Relaxed structures: VO2

In VO2, one V atom in 8 was replaced by Cr, Fe or Bi. All runs used one cell of 24 atoms, in which the atoms and the lattice relaxed.

Cr substituting for V in VO2 (P42/mnm), 1 in 8, spin-polarized, relaxed in PBE (VASP):
{"group": "C2/m", "cell": {"a": 9.153, "b": 11.406, "c": 6.465, "beta": 134.93}, "sites": [["Cr", "2c", 0, 0, 0.5], ["O", "4i", 0.1996, 0.5, 0.1996], ["O", "4i", 0.1998, 0, 0.1997], ["O", "8j", 0, 0.3752, 0.3001], ["O", "8j", 0, 0.1287, 0.3011], ["O", "8j", 0.1982, 0.2494, 0.1981], ["V", "2d", 0, 0.5, 0.5], ["V", "4g", 0, 0.1247, 0], ["V", "4g", 0, 0.3772, 0], ["V", "4h", 0, 0.2492, 0.5]]}

Bi substituting for V in VO2 (P42/mnm), 1 in 8, spin-polarized, relaxed in PBE (VASP):
{"group": "Immm", "cell": {"a": 6.52, "b": 6.644, "c": 11.845}, "sites": [["Bi", "2b", 0, 0.5, 0.5], ["O", "4g", 0, 0.1904, 0], ["O", "4h", 0, 0.1695, 0.5], ["O", "8l", 0, 0.2034, 0.2596], ["O", "8m", 0.1956, 0.5, 0.1203], ["O", "8m", 0.218, 0.5, 0.3486], ["V", "2d", 0, 0.5, 0], ["V", "4i", 0, 0, 0.1272], ["V", "4i", 0, 0, 0.3692], ["V", "4j", 0, 0.5, 0.2406]]}
